Relaxed structures: TaMo3ReS10

Sheets with different numbers of layers were taken from layered TaMo3ReS10, stacked as in the bulk. Each sheet stands free in vacuum, and its atoms and in-plane lattice relaxed.

TaMo3ReS10 (Cm), relaxed in rVV10:
{"group": "Cm", "cell": {"a": 12.496, "b": 3.24, "c": 14.402, "beta": 106.56}, "sites": [["Mo", "2a", 0.0956, 0.5, 0.1954], ["Mo", "2a", 0.3019, 0.5, 0.6021], ["Mo", "2a", 0.4016, 0, 0.8019], ["Re", "2a", 0.4999, 0.5, 0.0016], ["S", "2a", 0.0436, 0.5, 0.3478], ["S", "2a", 0.0848, 0.5, 0.9191], ["S", "2a", 0.1487, 0, 0.5531], ["S", "2a", 0.183, 0, 0.1144], ["S", "2a", 0.2494, 0.5, 0.7524], ["S", "2a", 0.2841, 0.5, 0.3108], ["S", "2a", 0.3504, 0, 0.9522], ["S", "2a", 0.3877, 0, 0.517], ["S", "2a", 0.4445, 0.5, 0.1485], ["S", "2a", 0.487, 0.5, 0.7177], ["Ta", "2a", 0.1998, 0, 0.4]]}

A sheet of TaMo3ReS10 (Cm), 1 layer, relaxed in r2SCAN+D3(BJ):
15
Lattice="13.8597 0.0006 0 -0.3678 3.171 0 0 0 16.2033" pbc="T T F"
S 9.176 1.064 6.524
S 6.17 2.322 6.536
S 11.702 2.964 6.548
S 3.621 0.42 6.551
S 0.696 1.688 6.577
Mo 5.437 0.631 8.104
Mo 11.01 1.277 8.104
Mo 2.522 1.899 8.104
Ta 8.019 2.537 8.104
Re 13.474 3.169 8.104
S 0.696 1.688 9.632
S 3.621 0.42 9.658
S 9.176 1.064 9.685
S 6.17 2.322 9.672
S 11.702 2.964 9.661

A sheet of TaMo3ReS10 (Cm), 1 layer, relaxed in rVV10:
15
Lattice="14.0371 -0.0004 0 -0.3727 3.2136 0 0 0 16.2033" pbc="T T F"
S 3.669 0.426 6.529
S 9.292 1.078 6.501
S 6.251 2.353 6.514
S 11.848 3.002 6.524
S 0.706 1.71 6.554
Mo 5.509 0.639 8.104
Mo 11.149 1.293 8.104
Mo 2.557 1.925 8.104
Ta 8.123 2.571 8.105
Re 13.644 3.211 8.104
S 3.669 0.426 9.68
S 9.292 1.078 9.707
S 0.706 1.71 9.655
S 6.25 2.353 9.694
S 11.848 3.002 9.684

A sheet of TaMo3ReS10 (Cm), 2 layers, relaxed in r2SCAN+D3(BJ):
30
Lattice="13.8581 0.0001 0 -0.3678 3.1715 0 0 0 22.3757" pbc="T T F"
S 9.168 1.063 6.516
S 6.159 2.321 6.542
S 11.702 2.964 6.54
S 3.617 0.42 6.563
S 0.698 1.688 6.584
Mo 5.434 0.63 8.114
Mo 11.004 1.276 8.093
Mo 2.519 1.899 8.116
Ta 8.015 2.537 8.1
Re 13.468 3.169 8.105
S 0.686 1.687 9.638
S 3.618 0.42 9.668
S 9.174 1.064 9.674
S 6.173 2.323 9.676
S 11.689 2.963 9.65
S 5.42 0.629 12.716
S 10.951 1.27 12.712
S 2.505 1.898 12.725
S 8.049 2.541 12.701
S 13.44 3.166 12.747
Mo 1.773 0.206 14.277
Ta 7.267 0.843 14.281
Re 12.723 1.476 14.27
Mo 4.319 2.108 14.28
Mo 9.889 2.754 14.268
S 5.418 0.628 15.849
S 10.95 1.27 15.824
S 2.502 1.897 15.832
S 13.433 3.165 15.798
S 8.061 2.542 15.858

A sheet of TaMo3ReS10 (Cm), 2 layers, relaxed in rVV10:
30
Lattice="14.0491 -0.0002 0 -0.373 3.2158 0 0 0 22.3757" pbc="T T F"
S 3.667 0.425 6.531
S 9.294 1.078 6.481
S 6.244 2.354 6.509
S 11.859 3.005 6.505
S 0.707 1.712 6.55
Mo 5.509 0.639 8.103
Mo 11.153 1.294 8.081
Mo 2.554 1.926 8.106
Ta 8.127 2.572 8.087
Re 13.65 3.213 8.094
S 3.669 0.425 9.681
S 9.299 1.078 9.684
S 0.695 1.71 9.652
S 6.26 2.356 9.687
S 11.845 3.003 9.663
S 5.499 0.638 12.706
S 11.098 1.287 12.698
S 2.542 1.924 12.713
S 8.159 2.576 12.69
S 13.628 3.21 12.733
Mo 1.8 0.209 14.288
Ta 7.371 0.855 14.295
Re 12.896 1.496 14.28
Mo 4.381 2.138 14.291
Mo 10.024 2.792 14.279
S 13.62 3.209 15.832
S 5.495 0.637 15.883
S 11.099 1.287 15.857
S 2.537 1.924 15.864
S 8.173 2.577 15.893
